Relaxed structures: ZrTaSi2

A uniaxial stress strained ZrTaSi2 along [001]. Positive strain is tensile. Indices refer to the conventional cell of the ordered crystal (P21/m). The atoms and the rest of the lattice relaxed, so that the only stress is the imposed one.

ZrTaSi2 (P21/m), -0.8% uniaxial strain along [001], relaxed in PBEsol (VASP):
{"group": "P2_1/m", "cell": {"a": 5.138, "b": 3.778, "c": 6.6, "beta": 91.43}, "sites": [["Si", "2e", 0.1422, 0.25, 0.4601], ["Si", "2e", 0.3642, 0.25, 0.9528], ["Ta", "2e", 0.3739, 0.75, 0.6735], ["Zr", "2e", 0.13, 0.75, 0.1767]]}

ZrTaSi2 (P21/m), -1.6% uniaxial strain along [001], relaxed in PBEsol (VASP):
{"group": "P2_1/m", "cell": {"a": 5.145, "b": 3.792, "c": 6.547, "beta": 91.44}, "sites": [["Si", "2e", 0.1418, 0.25, 0.4601], ["Si", "2e", 0.3646, 0.25, 0.9527], ["Ta", "2e", 0.3736, 0.75, 0.673], ["Zr", "2e", 0.1303, 0.75, 0.176]]}

ZrTaSi2 (P21/m), -2.4% uniaxial strain along [001], relaxed in PBEsol (VASP):
{"group": "P2_1/m", "cell": {"a": 5.151, "b": 3.807, "c": 6.494, "beta": 91.41}, "sites": [["Si", "2e", 0.1417, 0.25, 0.46], ["Si", "2e", 0.3649, 0.25, 0.9526], ["Ta", "2e", 0.3731, 0.75, 0.6725], ["Zr", "2e", 0.1305, 0.75, 0.1752]]}

ZrTaSi2 (P21/m), -2.4% uniaxial strain along [001], other dimensions held, relaxed in PBEsol (VASP):
{"group": "P2_1/m", "cell": {"a": 5.131, "b": 3.764, "c": 6.494, "beta": 91.39}, "sites": [["Si", "2e", 0.1413, 0.25, 0.4598], ["Si", "2e", 0.3647, 0.25, 0.9526], ["Ta", "2e", 0.3741, 0.75, 0.6724], ["Zr", "2e", 0.13, 0.75, 0.1753]]}
